Relaxed structures: MnAg3Se4

In MnAg3Se4, one Mn atom in 4 was replaced by Fe, Mo or Re. All runs used one cell of 32 atoms, in which the atoms and the lattice relaxed.

Fe substituting for Mn in MnAg3Se4 (I-42m), 1 in 4, spin-polarized, relaxed in r2SCAN:
{"group": "I-4m2", "cell": {"a": 8.365, "c": 22.943}, "sites": [["Ag", "4e", 0, 0, 0.2495], ["Ag", "4f", 0, 0.5, 0.0002], ["Ag", "16j", 0.2485, 0.2504, 0.1247], ["Fe", "2a", 0, 0, 0], ["Mn", "2b", 0, 0, 0.5], ["Mn", "2c", 0, 0.5, 0.25], ["Mn", "2d", 0, 0.5, 0.75], ["Se", "8i", 0, 0.2296, 0.0573], ["Se", "8i", 0, 0.2321, 0.5583], ["Se", "8i", 0, 0.2679, 0.3079], ["Se", "8i", 0, 0.269, 0.8082]]}

Fe substituting for Mn in MnAg3Se4 (I-42m), 1 in 4, spin-polarized, relaxed in PBEsol:
{"group": "I-4m2", "cell": {"a": 8.236, "c": 22.452}, "sites": [["Ag", "4e", 0, 0, 0.2495], ["Ag", "4f", 0, 0.5, 0.0016], ["Ag", "16j", 0.2494, 0.2505, 0.3752], ["Fe", "2a", 0, 0, 0], ["Mn", "2b", 0, 0, 0.5], ["Mn", "2c", 0, 0.5, 0.25], ["Mn", "2d", 0, 0.5, 0.75], ["Se", "8i", 0, 0.2268, 0.0574], ["Se", "8i", 0, 0.2282, 0.5568], ["Se", "8i", 0, 0.2724, 0.307], ["Se", "8i", 0, 0.2734, 0.8075]]}

Mo substituting for Mn in MnAg3Se4 (I-42m), 1 in 4, spin-polarized, relaxed in r2SCAN:
{"group": "I-4m2", "cell": {"a": 8.445, "c": 22.84}, "sites": [["Ag", "4e", 0, 0, 0.2606], ["Ag", "4f", 0, 0.5, 0.5054], ["Ag", "16j", 0.2412, 0.2584, 0.628], ["Mn", "2b", 0, 0, 0.5], ["Mn", "2c", 0, 0.5, 0.25], ["Mn", "2d", 0, 0.5, 0.75], ["Mo", "2a", 0, 0, 0], ["Se", "8i", 0, 0.2282, 0.0585], ["Se", "8i", 0, 0.2313, 0.5591], ["Se", "8i", 0, 0.2593, 0.8031], ["Se", "8i", 0, 0.2759, 0.3107]]}

Mo substituting for Mn in MnAg3Se4 (I-42m), 1 in 4, spin-polarized, relaxed in PBEsol:
{"group": "I-4m2", "cell": {"a": 8.321, "c": 22.316}, "sites": [["Ag", "4e", 0, 0, 0.2567], ["Ag", "4f", 0, 0.5, 0.5056], ["Ag", "16j", 0.2441, 0.2553, 0.6273], ["Mn", "2b", 0, 0, 0.5], ["Mn", "2c", 0, 0.5, 0.25], ["Mn", "2d", 0, 0.5, 0.75], ["Mo", "2a", 0, 0, 0], ["Se", "8i", 0, 0.2271, 0.5585], ["Se", "8i", 0, 0.2331, 0.0592], ["Se", "8i", 0, 0.2668, 0.8039], ["Se", "8i", 0, 0.2778, 0.3086]]}

Re substituting for Mn in MnAg3Se4 (I-42m), 1 in 4, spin-polarized, relaxed in r2SCAN:
{"group": "I-4m2", "cell": {"a": 8.53, "c": 22.323}, "sites": [["Ag", "4e", 0, 0, 0.2697], ["Ag", "4f", 0, 0.5, 0.5012], ["Ag", "16j", 0.2325, 0.2633, 0.6299], ["Mn", "2b", 0, 0, 0.5], ["Mn", "2c", 0, 0.5, 0.25], ["Mn", "2d", 0, 0.5, 0.75], ["Re", "2a", 0, 0, 0], ["Se", "8i", 0, 0.2199, 0.0597], ["Se", "8i", 0, 0.2372, 0.5571], ["Se", "8i", 0, 0.2529, 0.7993], ["Se", "8i", 0, 0.2803, 0.3142]]}

Re substituting for Mn in MnAg3Se4 (I-42m), 1 in 4, spin-polarized, relaxed in PBEsol:
{"group": "I-4m2", "cell": {"a": 8.351, "c": 22.152}, "sites": [["Ag", "4e", 0, 0, 0.2605], ["Ag", "4f", 0, 0.5, 0.5036], ["Ag", "16j", 0.2402, 0.2572, 0.628], ["Mn", "2b", 0, 0, 0.5], ["Mn", "2c", 0, 0.5, 0.25], ["Mn", "2d", 0, 0.5, 0.75], ["Re", "2a", 0, 0, 0], ["Se", "8i", 0, 0.2274, 0.0596], ["Se", "8i", 0, 0.2308, 0.5576], ["Se", "8i", 0, 0.2629, 0.8025], ["Se", "8i", 0, 0.2792, 0.3103]]}
